Ba3SnHf2O9 (P4/mmm)

This crystal was built from Ba3ZrTi2O9 (P4/mmm; itself made from BaTiO3 by substitution) by replacing Ti by Hf, then replacing Zr by Sn.

Method
The geometry is from PBEsol (our DFT code, 420 eV cutoff) under symmetry constraints. Values from the machine-learned potential MACE-MPA-0, r2SCAN (our DFT code) and PBE+rVV10L (VASP) follow a separate relaxation.

Computing times, on virtual CPUs of a shared Intel Xeon (Granite Rapids) server
Method | k-points | One run
PBEsol (our DFT code) | 6×6×2 | 25 s on 1 CPU
PBE+rVV10L (VASP) | 6×6×2 | not given
r2SCAN (our DFT code) | 6×6×2 | 63 s on 1 CPU
MACE-MPA-0 | n/a | under 1 s on 1 CPU
One run is the wall time to compute the 15-atom cell from scratch, at fixed geometry with those k-points, plus any analysis of its bands, orbitals and charges, which differs between methods.

Structure
The crystal is tetragonal, P4/mmm (No. 123), with a = 4.153 Å, c = 12.393 Å. Its sites are O 4i (0, 1/2, 0.3332), 2g (0, 0, 0.1653), 2f (0, 1/2, 0), 1b (0, 0, 1/2); Hf 2g (0, 0, 0.3327); Sn 1a (0, 0, 0); Ba 2h (1/2, 1/2, 0.1644), 1d (1/2, 1/2, 1/2). Hf has 6 O at 2.07 to 2.08 Å; Sn has 6 O at 2.05 to 2.08 Å.

Stability
At 0 K, PBEsol finds no imaginary vibration at the zone centre.

Properties
Property | Method and value
Band gap (eV) | PBEsol gives 2.78, r2SCAN gives 3.40, PBE+rVV10L gives 2.42
Formation energy (eV/atom) | PBEsol gives −3.060, MACE-MPA-0 gives −3.130, r2SCAN gives −3.263
Volume per atom (Å³) | PBEsol gives 14.25, MACE-MPA-0 gives 14.80, r2SCAN gives 14.42, PBE+rVV10L gives 14.63
Bulk modulus (GPa) | PBEsol gives 164, MACE-MPA-0 gives 149, r2SCAN gives 167
Harmonic-mean electron mass (m_e) | PBEsol gives 0.435, r2SCAN gives 0.454
Harmonic-mean hole mass (m_e) | PBEsol gives 1.29, r2SCAN gives 1.35

In PBEsol the gap is indirect.